Relaxed structures: K8LiAlP4

The amount of Ge in K8LiAlP4 was varied, by putting it in place of one P atom (8-fold site) in cells of 28 and 14 atoms. In each cell the atoms and the lattice relaxed.

Ge substituting for P (8-fold site) in K8LiAlP4 (C2/m), 12.5% Ge, spin-polarized, relaxed in PBE (GPAW):
28
Lattice="-9.2134 2.8364 -0.0783 0.017 11.3997 -0.0035 1.794 5.7055 -9.8129" pbc="T T T"
Al -7.399 8.529 -9.876
Al -7.396 14.257 -9.891
P -5.231 8.541 -9.456
P -5.231 14.25 -9.456
K -1.792 8.56 -8.69
K -1.717 14.24 -8.682
K -6.186 11.402 -7.878
K -6.268 17.082 -7.73
K -0.231 5.716 -6.693
K -0.205 11.377 -6.691
K -4.672 8.488 -5.853
K -4.544 14.308 -5.828
P -1.524 8.549 -5.48
P -1.345 14.257 -5.448
Li -8.29 5.688 -4.967
Li 0.732 8.512 -4.959
P -5.984 5.679 -4.438
Ge -6.019 11.417 -4.43
K -2.762 5.72 -4.134
K -2.656 11.396 -4.117
K -7.236 8.456 -3.146
K -7.203 14.319 -3.146
K -1.295 2.853 -2.153
K -1.193 8.549 -2.175
K -5.542 5.696 -1.209
K -5.613 11.386 -1.044
P -2.143 5.705 -0.424
P -2.128 11.39 -0.419

Ge substituting for P (8-fold site) in K8LiAlP4 (C2/m), 25% Ge, spin-polarized, relaxed in PBE (GPAW):
14
Lattice="0 -5.731 0 -9.2891 2.8655 -0.0971 1.7789 0 -9.8839" pbc="T T T"
Al -7.475 -2.866 -9.963
P -5.31 -2.866 -9.517
K -1.775 -2.866 -8.749
K -6.357 0 -7.934
K -0.229 0 -6.735
K -4.678 -2.866 -5.941
P -1.52 -2.866 -5.53
Li 0.749 -2.866 -5.026
Ge -6.078 0 -4.454
K -2.706 0 -4.158
K -7.298 -2.866 -3.121
K -1.292 -2.866 -2.2
K -5.581 0 -1.064
P -2.131 0 -0.417
